Magnetic moments of CsMnMo2O8 (P-1)

The starting structure is that of RbFeMo2O8 (P-3), with Fe replaced by Mn, and Rb replaced by Cs.

VASP relaxed the atoms and the lattice in PBE+U, with PBE PAW potentials (O, Mn_pv, Mo_pv, Cs_sv), a 520 eV cutoff, Gaussian smearing of 0.05 eV, U = 3.9 eV on Mn d, U = 4.38 eV on Mo d and 4×3×3 k-points along the computed cell's own vectors. r2SCAN was run once at that geometry, with no U, from the same starting spins. The spins are collinear and spin–orbit coupling is left out, so no moment has an orbital part. An atom's moment is the part within a sphere round it, so the atoms' moments needn't add up to the cell's. In a test, such moments on V to Ni lay typically 0.2 to 0.4 μB from measured ordered moments. In a test, a search of spin orders like the one below ended with antiparallel spins for three in four known antiferromagnets, and with parallel ones for seven in eight ferromagnets.

Computing times, on virtual CPUs of a shared server
Method | k-points | Work | Runs | Total CPU time
PBE+U (VASP) | 4×3×3 | 1 cell of 24 atoms, relaxed | 30 | 24 h
r2SCAN (VASP) | 4×3×3 | 1 cell of 24 atoms, fixed geometry | 1 | 85 min
A total includes any relaxation, mostly from another method's geometry, and further runs for band edges, spin states, other properties or references, whose cells and meshes can differ.

A machine-learned potential finds that the relaxed structure, once disturbed, distorts and gains about 16 meV per atom or more. The PBE+U formation energy is against the pure elements, each relaxed by the same method but with no U on Mn or Mo. It includes the fitted corrections of Wang et al. (2021) that the Materials Project uses: −0.687 eV for each O, −1.668 eV for each Mn and −3.202 eV for each Mo. In a test on known compounds, such values lay typically 0.05 eV per atom from measured enthalpies, and over 0.18 in one case of ten. It doesn't show whether the crystal is stable against other compounds.

The crystal is triclinic (P-1). Its 24-atom cell in JSON:
{"lattice_angstrom": [[-5.7825, -0.0494, 0.1131], [0.1748, 0.061, -8.5241], [-0.0856, -9.8026, 0.0683]], "species": ["O", "O", "O", "O", "O", "O", "O", "O", "O", "O", "O", "O", "O", "O", "O", "O", "Mn", "Mn", "Mo", "Mo", "Mo", "Mo", "Cs", "Cs"], "fractional": [[0.0048, 0.5997, 0.6575], [0.4952, 0.4003, 0.8425], [0.2998, 0.8733, 0.6198], [0.2002, 0.1267, 0.8802], [0.7028, 0.1212, 0.9145], [0.9755, 0.8364, 0.8612], [0.5245, 0.1636, 0.6388], [0.7972, 0.8788, 0.5855], [0.5048, 0.5997, 0.1575], [0.9952, 0.4003, 0.3425], [0.7998, 0.8733, 0.1198], [0.7002, 0.1267, 0.3802], [0.2028, 0.1212, 0.4145], [0.4755, 0.8364, 0.3612], [0.0245, 0.1636, 0.1388], [0.2972, 0.8788, 0.0855], [0.0, 0.0, 0.0], [0.5, 0.0, 0.5], [0.4816, 0.1988, 0.8207], [0.0184, 0.8012, 0.6793], [0.9816, 0.1988, 0.3207], [0.5184, 0.8012, 0.1793], [0.0, 0.5, 0.0], [0.5, 0.5, 0.5]]}

Spin moments in μB, in the same order of atoms:
PBE+U: 0.00 0.00 0.02 −0.02 0.01 −0.03 0.03 −0.01 0.00 0.00 −0.02 0.02 −0.01 0.03 −0.03 0.01 3.82 −3.82 0.02 −0.02 −0.02 0.02 0.00 0.00
r2SCAN: 0.00 0.00 0.00 0.00 0.02 −0.02 0.02 −0.02 0.00 0.00 0.00 0.00 −0.02 0.02 −0.02 0.02 3.70 −3.70 0.02 −0.02 −0.02 0.02 0.00 0.00

Property | Method and value
Net spin moment of the 24-atom cell | PBE+U gives 0.00 μB, r2SCAN gives 0.00 μB
Formation energy | PBE+U gives −2.144 eV/atom
Volume | PBE+U gives 20.12 Å³ per atom

In PBE+U the state given has antiparallel spins that cancel, and a gap at the computed k-points. Its spins started with sizes of 5 μB on Mn. The cell was doubled to hold this order. The crystal was first relaxed from a start with parallel spins, and two other patterns of signs were then tried at that geometry. The lower lay 192 meV per atom of Mn below the first state, so it was relaxed in its turn and is the one given. The first had parallel spins, with a net moment of 8.00 μB for this cell. An order that wasn't tried may lie lower. The relaxation kept the symmetry of the atoms and their starting spins. Any distortions of under 0.02 Å were then averaged out. The crystal started in the space group P-3 and ended in P-1. That change may belong to this one state at 0 K, and need not be seen in a sample.